Tetragonal CsNiC2N2Br from first principles

The starting structure is a calculated one from the Open Quantum Materials Database.

How was it computed?
Structure relaxed by r2SCAN in the program VASP. Also run on that structure: the hybrid HSE06 (Quantum ESPRESSO). Relaxed separately: PBEsol (VASP).

Computing times, on virtual CPUs of a shared Intel Xeon server
Method | k-points | One run
r2SCAN (VASP) | 5×5×5 | not given
PBEsol (VASP) | 5×5×5 | not given
LAK (VASP) | 5×5×5 | not given
HSE06 (Quantum ESPRESSO) | 3×3×3 | 57 min on 16 CPUs
r2SCANh (VASP) | 2×2×2 | not given
PBEsol+DMFT (w2dynamics) | 6×6×6 | not given
One run is the wall time to compute the 14-atom cell from scratch, at fixed geometry with those k-points, plus any analysis of its bands, orbitals and charges, which differs between methods. Semilocal runs correct the energies, forces and stresses of r2SCANh (VASP) for a coarse k-mesh, and a single run's time leaves them out. DMFT's k-points and times are for primitive cells, which can have fewer atoms, and one run covers its bands and all the iterations of its loop.

The HSE06 k-mesh misses a band edge, which was reached by a step of 0.42 eV along the r2SCAN bands. The formation energy's elemental references include the Br2 molecule and diamond-cubic C. The spins were started parallel, and another order may lie lower.

Where are the atoms?
The crystal is tetragonal (I4/mmm). Its primitive cell in fractional coordinates:
a, b, c = 7.648, 7.648, 7.648 Å; α, β, γ = 124.44°, 124.44°, 82.47°
C 0.1827 0.1827 0.3654
C 0.8173 0.8173 0.6346
C 0.1827 0.8173 0
C 0.8173 0.1827 0
N 0.2985 0.2985 0.5969
N 0.7015 0.7015 0.4031
N 0.2985 0.7015 0
N 0.7015 0.2985 0
Ni 0 0 0
Ni 0.5 0.5 0
Br 0.2727 0.2727 0
Br 0.7273 0.7273 0
Cs 0.75 0.25 0.5
Cs 0.25 0.75 0.5

What does the calculation predict?
Property | Method and value
Band gap (eV) | r2SCAN gives 1.49, HSE06 gives 2.76, PBEsol gives 0.37
Formation energy (eV/atom) | r2SCAN gives −0.489, PBEsol gives −0.301
Spin moment per atom (μB) | r2SCAN gives 0.14, HSE06 gives 0.14, PBEsol gives 0.14
Volume per atom (Å³) | r2SCAN gives 20.88, PBEsol gives 19.96

In r2SCAN the valence edge is mainly Ni d and Br p; the conduction edge is mainly Ni d. Dynamical mean-field theory (PBEsol+DMFT in w2dynamics; U = 8.9 eV and J = 0.93 eV on Ni d; a static U of 3 eV on Br p and 6 eV on N p) describes the paramagnet at 600 K. Such results depend on U and J, and a gap is typically 0.6 eV off. The paramagnet is an insulator, whose states are 5% Ni d just below the gap and 12% just above. It has a gap of about 2.1 eV and unscreened d moments of up to 1.8 μB.

What is known of its stability?
At 0 K, PBEsol finds no imaginary vibration at the zone centre, though the machine-learned potential SevenNet-0 finds it unstable, with imaginary vibration at the zone centre (down to 26i cm⁻¹).